Relaxed structures: CaPt2O4

One point defect at a time was put into CaPt2O4: Pt-on-Ca antisite; Pt vacancy; N interstitial. The perfect cell has 28 atoms. Its lattice was held, and the atoms relaxed.

CaPt2O4 (P42/mmc), relaxed in r2SCAN:
{"group": "P4_2/mmc", "cell": {"a": 5.698, "c": 5.679}, "sites": [["Ca", "2c", 0, 0.5, 0], ["O", "8n", 0.2427, 0.2427, 0.25], ["Pt", "4j", 0, 0.2416, 0.5]]}

CaPt2O4 (P42/mmc), relaxed in PBEsol:
{"group": "P4_2/mmc", "cell": {"a": 5.662, "c": 5.661}, "sites": [["Ca", "2c", 0, 0.5, 0], ["O", "8n", 0.2437, 0.2437, 0.25], ["Pt", "4j", 0, 0.2422, 0.5]]}

A neutral Pt-on-Ca antisite in CaPt2O4 (P42/mmc), 28-atom cell, relaxed in r2SCAN:
{"group": "P-1", "cell": {"a": 8.045, "b": 8.045, "c": 8.045, "alpha": 90.19, "beta": 119.89, "gamma": 119.89}, "sites": [["Ca", "1f", 0.5, 0, 0.5], ["Ca", "2i", 0.0024, 0.262, 0.2475], ["O", "2i", 0.2268, 0.0814, 0.8647], ["O", "2i", 0.2521, 0.861, 0.6273], ["O", "2i", 0.2521, 0.8708, 0.1288], ["O", "2i", 0.2533, 0.6155, 0.384], ["O", "2i", 0.2615, 0.1479, 0.3724], ["O", "2i", 0.2813, 0.3804, 0.679], ["O", "2i", 0.2815, 0.3798, 0.1016], ["O", "2i", 0.3081, 0.6266, 0.9066], ["Pt", "1e", 0.5, 0.5, 0], ["Pt", "2i", 0.2557, 0.1197, 0.121], ["Pt", "2i", 0.2725, 0.6255, 0.6417], ["Pt", "2i", 0.4868, 0.1102, 0.8698], ["Pt", "2i", 0.4957, 0.6183, 0.3696]]}

A neutral Pt-on-Ca antisite in CaPt2O4 (P42/mmc), 28-atom cell, relaxed in PBEsol:
{"group": "P-1", "cell": {"a": 8.007, "b": 8.007, "c": 8.007, "alpha": 90.01, "beta": 120.0, "gamma": 120.0}, "sites": [["Ca", "1f", 0.5, 0, 0.5], ["Ca", "2i", 0.0021, 0.2605, 0.2487], ["O", "2i", 0.2273, 0.0832, 0.8644], ["O", "2i", 0.2506, 0.8696, 0.1283], ["O", "2i", 0.2511, 0.8625, 0.6258], ["O", "2i", 0.2522, 0.6158, 0.3823], ["O", "2i", 0.2605, 0.1464, 0.3722], ["O", "2i", 0.2799, 0.3805, 0.6777], ["O", "2i", 0.2816, 0.38, 0.1021], ["O", "2i", 0.3053, 0.6253, 0.9052], ["Pt", "1e", 0.5, 0.5, 0], ["Pt", "2i", 0.2562, 0.1198, 0.1216], ["Pt", "2i", 0.2702, 0.6254, 0.6399], ["Pt", "2i", 0.4882, 0.1116, 0.87], ["Pt", "2i", 0.4958, 0.6177, 0.3703]]}

A neutral Pt vacancy in CaPt2O4 (P42/mmc), 28-atom cell, relaxed in r2SCAN:
{"group": "Fmm2", "cell": {"a": 11.358, "b": 11.396, "c": 11.396}, "sites": [["Ca", "8c", 0, 0.2374, 0.9838], ["Ca", "8d", 0.2437, 0, 0.7543], ["O", "16e", 0.1245, 0.1239, 0.3782], ["O", "16e", 0.125, 0.1208, 0.1229], ["O", "16e", 0.1254, 0.1197, 0.62], ["O", "16e", 0.1323, 0.1143, 0.886], ["Pt", "4a", 0, 0, 0.128], ["Pt", "4a", 0, 0, 0.3776], ["Pt", "4a", 0, 0, 0.6077], ["Pt", "16e", 0.2492, 0.1194, 0.5006]]}

A neutral Pt vacancy in CaPt2O4 (P42/mmc), 28-atom cell, relaxed in PBEsol:
{"group": "Fmm2", "cell": {"a": 11.323, "b": 11.324, "c": 11.324}, "sites": [["Ca", "8c", 0, 0.2372, 0.9823], ["Ca", "8d", 0.2431, 0, 0.7548], ["O", "16e", 0.1246, 0.1242, 0.3777], ["O", "16e", 0.1246, 0.1213, 0.123], ["O", "16e", 0.1251, 0.1203, 0.621], ["O", "16e", 0.1322, 0.1146, 0.8856], ["Pt", "4a", 0, 0, 0.1277], ["Pt", "4a", 0, 0, 0.3766], ["Pt", "4a", 0, 0, 0.6093], ["Pt", "16e", 0.249, 0.1199, 0.501]]}

A neutral N interstitial in CaPt2O4 (P42/mmc), 28-atom cell, relaxed in r2SCAN:
29
Lattice="5.6979 0 5.679 0 5.6979 5.679 0 -5.6979 5.679" pbc="T T T"
O 1.679 -1.278 3.882
O 1.38 1.414 4.281
Pt 1.475 -0.04 5.647
Pt 4.332 -0.113 5.683
O 1.38 -4.284 7.077
O 1.446 -1.453 7.118
O 1.343 1.324 7.054
O 4.309 1.304 7.086
O 4.184 -1.52 7.177
O 1.679 4.42 7.476
Ca 2.843 -3.173 8.519
Pt 5.626 -1.489 8.519
Ca 2.825 0.183 8.519
Pt 5.691 1.291 8.519
N 2.411 4.773 8.519
O 1.446 -1.453 9.919
O 4.184 -1.52 9.86
O 4.317 -4.379 9.979
O 1.343 1.324 9.983
O 4.309 1.304 9.951
O 4.417 4.173 9.992
Ca 5.605 2.719 11.311
Ca 5.605 -2.979 11.405
Pt 4.332 -0.113 11.354
Pt 1.475 -0.04 11.39
O 4.417 -1.525 12.724
O 4.317 1.319 12.737
Pt 5.684 -1.422 14.198
Pt 5.662 1.231 14.198

A neutral N interstitial in CaPt2O4 (P42/mmc), 28-atom cell, relaxed in PBEsol:
29
Lattice="5.6619 0 5.6614 0 5.6619 5.6614 0 -5.6619 5.6614" pbc="T T T"
O 1.659 -1.257 3.877
O 1.374 1.408 4.27
Pt 1.465 -0.048 5.622
Pt 4.307 -0.117 5.667
O 1.339 1.313 7.034
O 1.374 -4.254 7.052
O 1.439 -1.454 7.086
O 4.278 1.298 7.065
O 4.149 -1.511 7.152
O 1.659 4.404 7.446
Ca 2.832 -3.164 8.492
Pt 5.592 -1.472 8.492
Ca 2.808 0.178 8.492
Pt 5.658 1.288 8.492
N 2.407 4.771 8.492
O 4.149 -1.511 9.832
O 1.439 -1.454 9.898
O 4.278 1.298 9.919
O 4.294 -4.351 9.95
O 1.339 1.313 9.95
O 4.375 4.143 9.952
Pt 4.307 -0.117 11.317
Ca 5.57 2.705 11.276
Ca 5.57 -2.957 11.369
Pt 1.465 -0.048 11.363
O 4.375 -1.519 12.693
O 4.294 1.311 12.695
Pt 5.656 -1.423 14.153
Pt 5.632 1.226 14.153
